Relaxed structures from a DFT study of N on O's site in HfO2 (P42/nmc)

They can include metastable forms and reference structures, such as a clean host or a free molecule. Learned potentials proposed many of the starting structures, and made any amorphous part.

A periodic cell (Hf20NO39, charge +4, atomic moments summing to 0.8 μB), relaxed in r2SCAN:
60
Lattice="3.5764 7.1528 -5.2019 3.5764 7.1528 5.2019 7.1528 -3.5764 -5.2019" pbc="T T T"
O 9.7 2.613 -7.976
O 7.915 4.541 -7.68
Hf 9.764 4.507 -6.613
Hf 6.211 4.661 -6.475
O 10.256 6.313 -5.698
O 9.791 2.667 -5.392
O 6.257 2.829 -5.42
O 6.175 6.328 -5.252
O 7.957 0.918 -5.067
O 8.127 4.605 -5.108
O 11.94 8.313 -5.092
O 14.124 10.735 -5.068
O 4.263 4.546 -4.993
O 8.122 7.974 -5.036
Hf 11.671 6.377 -4.076
Hf 4.432 2.73 -3.964
Hf 8.022 2.791 -4.003
Hf 8.132 -0.73 -3.898
Hf 7.925 6.272 -3.858
Hf 8.031 9.78 -3.919
Hf 11.495 9.864 -3.809
Hf 4.48 6.094 -3.577
O 6.367 -1.237 -3.099
O 9.839 5.955 -3.082
O 2.712 2.463 -2.84
O 6.18 2.633 -2.838
O 9.778 9.732 -2.806
O 6.254 9.845 -2.797
O 9.89 2.799 -2.682
O 6.269 6.169 -2.659
O 7.841 4.388 -2.57
O 8.078 0.907 -2.521
O 4.69 0.596 -2.423
O 4.379 4.431 -2.356
O 11.537 7.893 -2.449
O 8.007 7.964 -2.39
O 8.082 11.577 -2.422
O 4.498 7.824 -2.243
Hf 9.503 4.596 -1.529
Hf 3.022 0.869 -1.35
Hf 6.374 0.982 -1.352
Hf 6.293 11.463 -1.416
Hf 2.542 4.454 -1.284
Hf 9.763 8.176 -1.28
Hf 6.178 4.384 -1.248
Hf 6.251 7.915 -1.167
O 9.568 6.311 -0.419
O 6.204 9.799 -0.273
O 2.677 2.639 -0.17
O 6.202 2.628 -0.178
O 6.323 6.132 -0.116
N 0.738 0.981 -0.017
O 8.077 4.291 0.052
O 4.45 4.413 0.199
O 8.019 8.109 0.235
O 4.626 7.989 0.536
Hf 8.107 6.23 1.209
Hf 4.449 6.136 1.286
O 6.115 6.421 2.512
O 4.492 8.28 3.84

A periodic cell (Hf20NO39, charge +4, atomic moments summing to 0.8 μB), relaxed in r2SCAN:
60
Lattice="3.5764 7.1528 -5.2019 3.5764 7.1528 5.2019 7.1528 -3.5764 -5.2019" pbc="T T T"
O 9.61 2.752 -7.853
O 7.973 4.532 -7.599
Hf 6.24 4.332 -6.611
Hf 9.833 4.467 -6.457
O 6.211 2.684 -5.443
O 6.515 -1.072 -5.332
O 9.895 2.689 -5.345
O 9.904 6.33 -5.342
O 5.217 7.164 -5.333
O 13.45 10.011 -5.303
N 6.101 6.161 -5.206
O 8.127 4.513 -5.054
O 7.932 7.979 -5.123
O 7.99 1.002 -4.878
O 4.299 4.445 -4.866
O 11.772 8.101 -4.876
Hf 4.567 2.585 -4.006
Hf 7.942 9.686 -3.959
Hf 8.021 2.816 -3.898
O 6.258 5.96 -3.86
Hf 8.328 6.294 -3.915
Hf 11.719 6.279 -3.879
Hf 11.499 9.855 -3.866
Hf 8.084 -0.683 -3.745
Hf 4.109 6.143 -3.708
O 2.806 2.747 -2.806
O 6.265 2.839 -2.816
O 9.747 2.808 -2.789
O 9.696 9.833 -2.807
O 6.288 -0.974 -2.734
O 9.922 6.308 -2.743
O 6.322 9.939 -2.733
O 4.615 0.95 -2.502
O 4.568 7.917 -2.548
O 7.94 7.868 -2.459
O 7.959 4.706 -2.373
O 8.044 0.868 -2.304
O 11.613 8.034 -2.263
O 4.44 4.751 -2.209
O 8.05 11.925 -2.232
Hf 2.787 1.086 -1.586
Hf 9.743 4.481 -1.414
Hf 6.266 0.867 -1.308
Hf 6.228 8.105 -1.258
Hf 6.209 4.368 -1.185
Hf 2.627 4.508 -1.169
Hf 9.846 7.922 -1.244
Hf 6.302 11.674 -1.179
O 6.14 6.265 -0.43
O 2.484 2.633 -0.164
O 6.222 2.577 -0.185
O 6.291 9.798 -0.177
O 7.912 4.47 0.223
O 8.132 7.937 0.153
O 4.442 8.1 0.192
O 4.439 4.38 0.364
Hf 8.093 6.192 1.341
Hf 4.434 6.271 1.319
O 6.307 6.448 2.305
O 4.462 8.159 2.815

A periodic cell (Hf20NO39, charge +2, atomic moments summing to 0.7 μB), relaxed in r2SCAN:
60
Lattice="3.5764 7.1528 -5.2019 3.5764 7.1528 5.2019 7.1528 -3.5764 -5.2019" pbc="T T T"
O 9.781 2.745 -8.068
O 8.015 4.603 -7.587
Hf 6.273 4.467 -6.512
Hf 9.825 4.483 -6.524
O 9.866 2.649 -5.503
O 6.3 2.676 -5.523
O 6.325 6.231 -5.461
O 9.932 6.286 -5.524
O 13.425 9.851 -5.456
O 8.072 0.885 -4.973
O 4.472 4.445 -4.975
O 8.126 4.469 -5.002
O 8.104 8.014 -4.986
O 11.626 8.118 -5.007
Hf 11.611 6.343 -4.013
Hf 8.08 9.802 -3.951
Hf 4.429 2.633 -3.917
Hf 8.081 2.724 -3.947
Hf 4.406 6.157 -3.861
Hf 8.017 6.215 -3.897
Hf 11.61 9.861 -3.932
Hf 8.136 -0.805 -3.817
O 6.263 2.692 -2.951
O 6.32 -0.868 -2.907
O 2.61 2.47 -2.86
O 9.906 2.916 -2.88
O 9.9 6.028 -2.893
O 6.194 6.265 -2.896
O 9.84 9.848 -2.904
O 6.349 9.821 -2.844
O 4.639 0.896 -2.449
O 8.173 0.936 -2.408
O 4.352 4.443 -2.41
O 7.881 4.494 -2.449
O 8.088 7.936 -2.387
O 11.604 7.998 -2.402
O 8.089 11.707 -2.395
O 4.483 8.087 -2.308
Hf 6.396 0.905 -1.362
Hf 6.126 4.456 -1.358
Hf 3.015 0.86 -1.286
Hf 2.596 4.425 -1.279
Hf 9.508 4.49 -1.29
Hf 6.281 8.036 -1.308
Hf 9.836 8.036 -1.315
Hf 6.361 11.652 -1.292
O 6.245 2.681 -0.337
O 6.21 6.23 -0.311
O 9.73 6.283 -0.274
O 6.224 9.873 -0.283
O 2.72 2.655 -0.236
O 4.477 4.418 0.198
O 8.003 4.476 0.216
O 7.982 8.071 0.2
O 0.893 0.906 0.33
O 4.485 8.045 0.398
Hf 4.489 6.182 1.205
Hf 8.075 6.301 1.284
O 6.202 6.52 2.308
N 4.473 8.068 4.134

A periodic cell (Hf20NO39, atomic moments summing to 0.7 μB), relaxed in r2SCAN:
60
Lattice="3.5764 7.1528 -5.2019 3.5764 7.1528 5.2019 7.1528 -3.5764 -5.2019" pbc="T T T"
O 9.785 2.665 -8.073
O 8.031 4.473 -7.531
Hf 6.239 4.454 -6.514
Hf 9.806 4.467 -6.476
O 6.313 2.673 -5.497
O 9.899 2.663 -5.488
O 6.431 6.223 -5.532
O 9.903 6.268 -5.494
O 13.488 9.881 -5.487
O 8.094 0.883 -4.92
O 8.138 4.443 -4.913
O 4.513 4.462 -4.917
O 8.138 8.047 -4.906
O 11.702 8.069 -4.899
Hf 7.992 -0.869 -3.869
Hf 4.436 2.662 -3.893
Hf 8.007 2.667 -3.902
Hf 4.399 6.216 -3.874
Hf 7.988 6.254 -3.932
Hf 11.579 6.276 -3.898
Hf 8.011 9.837 -3.917
Hf 11.578 9.857 -3.903
O 6.224 -0.883 -2.878
O 2.648 2.656 -2.897
O 6.23 2.679 -2.895
O 9.799 2.697 -2.883
O 9.787 6.24 -2.891
O 6.218 6.264 -2.905
O 9.815 9.832 -2.884
O 6.234 9.855 -2.89
O 4.463 0.902 -2.329
O 8.029 0.917 -2.297
O 4.436 4.453 -2.31
O 7.979 4.469 -2.341
O 11.587 8.008 -2.311
O 4.44 8.053 -2.283
O 8.017 8.052 -2.319
O 8.028 11.641 -2.309
Hf 9.73 4.477 -1.364
Hf 2.635 0.892 -1.306
Hf 6.215 0.902 -1.302
Hf 2.642 4.462 -1.303
Hf 6.203 4.48 -1.285
Hf 9.796 8.033 -1.306
Hf 6.226 8.055 -1.309
Hf 6.24 11.63 -1.292
O 2.844 2.705 -0.313
O 6.309 2.687 -0.292
O 9.903 6.221 -0.288
O 6.3 6.278 -0.299
O 6.304 9.834 -0.294
N 1.082 0.886 0.318
O 4.562 4.489 0.306
O 8.063 4.481 0.268
O 8.113 8.036 0.281
O 4.5 8.054 0.313
Hf 4.435 6.267 1.307
Hf 8.009 6.263 1.31
O 6.231 6.285 2.306
O 4.421 8.047 2.918
